Relaxed structures: TaNb4C5

Shear strain was applied to TaNb4C5 between [11-20] and [0001]. The strain is the decrease of the right angle between them, in hundredths of a radian. Indices refer to the conventional cell of the ordered crystal (R-3m). On the cubic axes of the simpler crystal in which Nb and Ta aren't told apart, [0001] is of the type <111> and [11-20] is of the type <110>. Only the atoms relaxed in the strained cells.

TaNb4C5 (R-3m), +0.75% shear strain between [11-20] and [0001], relaxed in PBE:
{"group": "P-1", "cell": {"a": 3.17, "b": 3.17, "c": 13.065, "alpha": 89.79, "beta": 83.25, "gamma": 60.0}, "sites": [["C", "1g", 0, 0.5, 0.5], ["C", "2i", 0.1999, 0.9001, 0.7], ["C", "2i", 0.3988, 0.3007, 0.9014], ["Nb", "2i", 0.1999, 0.4, 0.2002], ["Nb", "2i", 0.4004, 0.7997, 0.3997], ["Ta", "1a", 0, 0, 0]]}

TaNb4C5 (R-3m), +1.5% shear strain between [11-20] and [0001], relaxed in PBE:
{"group": "P-1", "cell": {"a": 3.17, "b": 3.17, "c": 13.054, "alpha": 89.57, "beta": 83.46, "gamma": 60.0}, "sites": [["C", "1g", 0, 0.5, 0.5], ["C", "2i", 0.1999, 0.9001, 0.7], ["C", "2i", 0.3986, 0.301, 0.9014], ["Nb", "2i", 0.2, 0.3999, 0.2002], ["Nb", "2i", 0.4003, 0.7998, 0.3997], ["Ta", "1a", 0, 0, 0]]}

TaNb4C5 (R-3m), +2.25% shear strain between [11-20] and [0001], relaxed in PBE:
{"group": "P-1", "cell": {"a": 3.17, "b": 3.17, "c": 13.042, "alpha": 89.36, "beta": 83.66, "gamma": 60.0}, "sites": [["C", "1g", 0, 0.5, 0.5], ["C", "2i", 0.1998, 0.9002, 0.7], ["C", "2i", 0.3983, 0.3012, 0.9014], ["Nb", "2i", 0.2001, 0.3998, 0.2002], ["Nb", "2i", 0.4004, 0.7997, 0.3997], ["Ta", "1a", 0, 0, 0]]}
